Relaxed structures: Cu

Films of Cu with (111) faces were cut to different thicknesses. Each has the bulk's composition, and bare surfaces. The in-plane lattice was held at the bulk's, and all atoms relaxed.

The (111) surface of Cu (Fm-3m), 6.2 Å film, relaxed in PBEsol (GPAW):
3
Lattice="2.5296 0 0 -1.2648 2.1907 0 0 0 17.1326" pbc="T T F"
Cu 1.265 0.73 6.53
Cu 0 1.46 8.566
Cu 0 0 10.603

The (111) surface of Cu (Fm-3m), 10.3 Å film, relaxed in PBEsol (GPAW):
5
Lattice="2.5296 0 0 -1.2648 2.1907 0 0 0 21.2653" pbc="T T F"
Cu 1.265 0.73 6.524
Cu 0 1.46 8.575
Cu 0 0 10.633
Cu 1.265 0.73 12.69
Cu 0 1.46 14.742
